Relaxed structures: AlGa4As5

In AlGa4As5, one As atom in 15 (next to 4 Ga) was replaced by S or Sn. All runs used one cell of 30 atoms, in which the atoms and the lattice relaxed.

S substituting for As (next to 4 Ga) in AlGa4As5 (I-4), 1 in 15, relaxed in r2SCAN (VASP):
{"group": "I-4", "cell": {"a": 8.978, "c": 17.056}, "sites": [["Al", "2a", 0, 0, 0], ["Al", "4e", 0, 0, 0.333], ["As", "4f", 0, 0.5, 0.5839], ["As", "8g", 0.0969, 0.2001, 0.4164], ["As", "8g", 0.1005, 0.2004, 0.0832], ["As", "8g", 0.1024, 0.1996, 0.7492], ["Ga", "8g", 0.0979, 0.7009, 0.8333], ["Ga", "8g", 0.1007, 0.7006, 0.1656], ["Ga", "8g", 0.1011, 0.6999, 0.5012], ["S", "2c", 0, 0.5, 0.25]]}

S substituting for As (next to 4 Ga) in AlGa4As5 (I-4), 1 in 15, relaxed in PBEsol (VASP):
{"group": "I-4", "cell": {"a": 8.972, "c": 17.039}, "sites": [["Al", "2a", 0, 0, 0], ["Al", "4e", 0, 0, 0.3329], ["As", "4f", 0, 0.5, 0.5838], ["As", "8g", 0.0965, 0.2006, 0.4166], ["As", "8g", 0.1005, 0.2009, 0.0836], ["As", "8g", 0.1033, 0.2003, 0.7492], ["Ga", "8g", 0.0971, 0.7011, 0.8334], ["Ga", "8g", 0.1006, 0.6997, 0.1658], ["Ga", "8g", 0.1016, 0.6998, 0.5014], ["S", "2c", 0, 0.5, 0.25]]}

S substituting for As (next to 4 Ga) in AlGa4As5 (I-4), 1 in 15, relaxed in LDA (CP2K):
{"group": "I-4", "cell": {"a": 8.904, "c": 16.915}, "sites": [["Al", "2a", 0, 0, 0], ["Al", "4e", 0, 0, 0.3329], ["As", "4f", 0, 0.5, 0.5839], ["As", "8g", 0.0964, 0.2002, 0.4164], ["As", "8g", 0.1003, 0.2006, 0.0834], ["As", "8g", 0.103, 0.1999, 0.7491], ["Ga", "8g", 0.0973, 0.7012, 0.8334], ["Ga", "8g", 0.1004, 0.6994, 0.1659], ["Ga", "8g", 0.1015, 0.6999, 0.5014], ["S", "2c", 0, 0.5, 0.25]]}

Sn substituting for As (next to 4 Ga) in AlGa4As5 (I-4), 1 in 15, relaxed in r2SCAN (VASP):
{"group": "I-4", "cell": {"a": 9.038, "c": 17.027}, "sites": [["Al", "2a", 0, 0, 0], ["Al", "4e", 0, 0, 0.3338], ["As", "4f", 0, 0.5, 0.5833], ["As", "8g", 0.0926, 0.2002, 0.7507], ["As", "8g", 0.102, 0.1984, 0.0824], ["As", "8g", 0.1037, 0.198, 0.4175], ["Ga", "8g", 0.0969, 0.6986, 0.4986], ["Ga", "8g", 0.1042, 0.7106, 0.1644], ["Ga", "8g", 0.1044, 0.6971, 0.833], ["Sn", "2c", 0, 0.5, 0.25]]}

Sn substituting for As (next to 4 Ga) in AlGa4As5 (I-4), 1 in 15, relaxed in PBEsol (VASP):
{"group": "I-4", "cell": {"a": 9.032, "c": 17.003}, "sites": [["Al", "2a", 0, 0, 0], ["Al", "4e", 0, 0, 0.334], ["As", "4f", 0, 0.5, 0.5834], ["As", "8g", 0.0926, 0.2003, 0.7509], ["As", "8g", 0.1023, 0.1988, 0.0827], ["As", "8g", 0.1041, 0.1985, 0.4177], ["Ga", "8g", 0.0968, 0.6984, 0.4986], ["Ga", "8g", 0.104, 0.7105, 0.1644], ["Ga", "8g", 0.1048, 0.6969, 0.833], ["Sn", "2c", 0, 0.5, 0.25]]}

Sn substituting for As (next to 4 Ga) in AlGa4As5 (I-4), 1 in 15, relaxed in LDA (CP2K):
{"group": "I-4", "cell": {"a": 8.962, "c": 16.87}, "sites": [["Al", "2a", 0, 0, 0], ["Al", "4e", 0, 0, 0.3339], ["As", "4f", 0, 0.5, 0.5834], ["As", "8g", 0.093, 0.2, 0.7508], ["As", "8g", 0.1019, 0.1986, 0.0826], ["As", "8g", 0.1037, 0.1984, 0.4175], ["Ga", "8g", 0.097, 0.6986, 0.4986], ["Ga", "8g", 0.1035, 0.7092, 0.1647], ["Ga", "8g", 0.1045, 0.6971, 0.8329], ["Sn", "2c", 0, 0.5, 0.25]]}
